Trigonal Cu2Ni3Sn2 from first principles

Cu2Ni3Sn2 was modelled from Au2Ni3Sn2 (R-3m) by replacing Au by Cu.

How was it computed?
The DFT code relaxed the cell in r2SCAN, with the DFT code's soft PAW datasets, plane waves to 500 eV, Gaussian smearing of 0.1 eV. A copy was also relaxed with the hybrid HSE06 and PBEsol.

Computing times, on virtual CPUs of a shared AMD EPYC server
Method | k-points | One run
r2SCAN | 10×10×10 | 82 s on 1 CPU
PBEsol | 10×10×10 | 69 s on 1 CPU
r2SCAN+rVV10 | 10×10×10 | 53 s on 1 CPU
HSE06 | 8×8×8 | 39 s on 8 CPUs
HISS+SOC | 8×8×8 | 2.8 min on 16 CPUs
One run is the wall time to compute the 7-atom cell from scratch, at fixed geometry with those k-points, plus any analysis of its bands, orbitals and charges, which differs between methods.

A machine-learned potential finds that this structure, once disturbed, distorts and gains at least 24 meV per atom. The properties listed below are for a state with no moment on Ni. HSE06 tends to make a metal's bands too wide and its moments too large, so a GGA is often nearer to measurement. The density of states is a broadened average over interpolated bands, and can be 20% or more from the value at the Fermi level itself.

Where are the atoms?
{"space_group": "R-3m (No. 166, hexagonal axes)", "abc_angstrom": [4.228, 4.228, 18.731], "angles": [90, 90, 120], "sites": [["Ni", "3a", 0, 0, 0], ["Ni", "6c", 0, 0, 0.2716], ["Sn", "6c", 0, 0, 0.4096], ["Cu", "6c", 0, 0, 0.1378]]}

What is known of its stability?
At 0 K, PBEsol finds no imaginary vibration at the zone centre, though the machine-learned potential MACE-MPA-0 finds a vibration that is very soft or unstable.

What does the calculation predict?
Property | r2SCAN | HSE06 | PBEsol
Formation energy (eV/atom) | −0.015 | −0.113 | −0.092
Volume per atom (Å³) | 13.81 | 13.91 | 13.63
Bulk modulus (GPa) | n/a | n/a | 136
Density of states at E_F (states/eV per atom) | 0.48 | 0.36 | 0.50
Shear modulus (GPa) | n/a | n/a | 24
Debye temperature from elasticity (K) | n/a | n/a | 226

It has no band gap in r2SCAN. It has none in HSE06 or HISS+SOC either.